Relaxed structures: TaMoSe4

A uniaxial stress strained TaMoSe4 along [1-100]. Positive strain is tensile. The atoms and the rest of the lattice relaxed, so that the only stress is the imposed one.

TaMoSe4 (P-6m2), -1.2% uniaxial strain along [1-100], relaxed in PBE+D3(BJ):
{"group": "Amm2", "cell": {"a": 12.675, "b": 3.364, "c": 5.737}, "sites": [["Mo", "2b", 0.5, 0, 0.6664], ["Se", "4c", 0.1349, 0, 0.668], ["Se", "4c", 0.3698, 0, 0.332], ["Ta", "2a", 0, 0, 0.3336]]}

TaMoSe4 (P-6m2), +1.2% uniaxial strain along [1-100], relaxed in PBE+D3(BJ):
{"group": "Amm2", "cell": {"a": 12.64, "b": 3.342, "c": 5.876}, "sites": [["Mo", "2b", 0.5, 0, 0.3331], ["Se", "4c", 0.1345, 0, 0.3345], ["Se", "4c", 0.3702, 0, 0.6655], ["Ta", "2a", 0, 0, 0.6668]]}

TaMoSe4 (P-6m2), +2.4% uniaxial strain along [1-100], relaxed in PBE+D3(BJ):
{"group": "Amm2", "cell": {"a": 12.622, "b": 3.332, "c": 5.946}, "sites": [["Mo", "2b", 0.5, 0, 0.3328], ["Se", "4c", 0.1343, 0, 0.3358], ["Se", "4c", 0.3704, 0, 0.6643], ["Ta", "2a", 0, 0, 0.6671]]}

TaMoSe4 (P-6m2), +2.4% uniaxial strain along [1-100], other dimensions held, relaxed in PBE+D3(BJ):
{"group": "Amm2", "cell": {"a": 12.658, "b": 3.352, "c": 5.946}, "sites": [["Mo", "2b", 0.5, 0, 0.3329], ["Se", "4c", 0.1337, 0, 0.3353], ["Se", "4c", 0.371, 0, 0.6648], ["Ta", "2a", 0, 0, 0.667]]}
